Computed properties of Ca6AuGa (C2/m)

Ca6AuGa was modelled from Ca6AuAl (C2/m; itself made from Li3Hg by substitution) by replacing Al by Ga.

Method
VASP relaxed the cell in PBE, with PBE PAW potentials (Ca_sv, Ga_d, Au), a 450 eV cutoff, Gaussian smearing of 0.1 eV. A copy was also relaxed with the machine-learned potential PET-OMAD-S.

Computing times, on virtual CPUs of a shared server
Method | k-points | One run
PBE (VASP) | 7×7×5 | 2.6 min on 4 CPUs
PET-OMAD-S | n/a | under 1 s on 1 CPU
One run is the wall time to compute the 8-atom cell from scratch, at fixed geometry with those k-points, plus any analysis of its bands, orbitals and charges, which differs between methods.

The density of states is a broadened average over interpolated bands, and can be 20% or more from the value at the Fermi level itself.

Properties
Method | Formation energy (eV/atom) | Volume per atom (Å³) | Bulk modulus (GPa) | Density of states at E_F (states/eV per atom)
PBE | −0.277 | 33.26 | n/a | 1.00
PET-OMAD-S | −0.269 | 31.74 | 24 | n/a

It has no band gap in PBE.

Stability
At 0 K, PET-OMAD-S finds it unstable, with imaginary vibration at the zone centre (down to 28i cm⁻¹).

Structure
data_Ca6AuGa
_symmetry_space_group_name_H-M 'C2/m'
_symmetry_Int_Tables_number 12
_cell_length_a 12.78
_cell_length_b 5.627
_cell_length_c 7.766
_cell_angle_alpha 90
_cell_angle_beta 107.66
_cell_angle_gamma 90
loop_
_atom_site_label
_atom_site_fract_x
_atom_site_fract_y
_atom_site_fract_z
Ga1 0 0 0
Ca1 0.1901 0 0.3488
Ca2 0.8054 0 0.1559
Ca3 0.4995 0 0.2511
Au1 0 0 0.5